Crystal record: AgCuGa2TeSe3 (P1)

This crystal was built from AgCuGa2Te4 (I-4) by replacing 75% of the Te by Se in an ordered pattern.

Method
We optimised the atoms and lattice with plane-wave HSE06 in our DFT code. For comparison we relaxed it with r2SCAN (our DFT code) and the machine-learned potential SevenNet-0.

Computing times, on virtual CPUs of a shared AMD EPYC server
Method | k-points | One run
HSE06 (our DFT code) | 3×3×3 | 2.4 min on 1 CPU
r2SCAN (our DFT code) | 6×6×6 | 2.1 min on 2 CPUs
SevenNet-0 | n/a | under 1 s on 1 CPU
One run is the wall time to compute the 8-atom cell from scratch, at fixed geometry with those k-points, plus any analysis of its bands, orbitals and charges, which differs between methods. Semilocal runs correct the energies, forces and stresses of HSE06 (our DFT code) for a coarse k-mesh, and a single run's time leaves them out.

Spin-orbit coupling is left out of the properties listed below, though the crystal holds Te. The HSE06 k-mesh is coarse, which can put its gap about 0.05 eV off.

Structure
data_AgCuGa2TeSe3
_symmetry_space_group_name_H-M 'P1'
_symmetry_Int_Tables_number 1
_cell_length_a 5.89
_cell_length_b 5.954
_cell_length_c 7.011
_cell_angle_alpha 114.17
_cell_angle_beta 114.45
_cell_angle_gamma 90.24
loop_
_atom_site_label
_atom_site_fract_x
_atom_site_fract_y
_atom_site_fract_z
Cu1 0.7325 0.2554 0.4875
Ga1 0.5135 0.5124 0.0065
Ga2 0.2568 0.7382 0.4941
Ag1 0.9942 0.9933 0.0146
Se1 0.8717 0.4017 0.2611
Se2 0.6065 0.6054 0.7356
Se3 0.398 0.8619 0.2612
Te1 0.1268 0.1317 0.7395

Properties
Property | HSE06 | r2SCAN | SevenNet-0
Band gap (eV) | 1.27 | 0.58 | n/a
Formation energy (eV/atom) | −0.540 | −0.483 | −0.419
Volume per atom (Å³) | 24.96 | 24.65 | 25.58
Bulk modulus (GPa) | 56 | 59 | 49
Harmonic-mean electron mass (m_e) | n/a | 0.077 | n/a

In HSE06 the gap is direct. Local-orbital PBEsol in the program CP2K disagrees on the band gap, giving 0.06 eV. PBEsol in our DFT code disagrees on the band gap, giving 0.14 eV.

Stability
At 0 K, PBEsol in our DFT code finds no imaginary vibration at the zone centre. Its HSE06 energy of mixing from AgCuGa2Te4 and AgCuGa2Se4 in the I-4 structure is +11 meV/atom.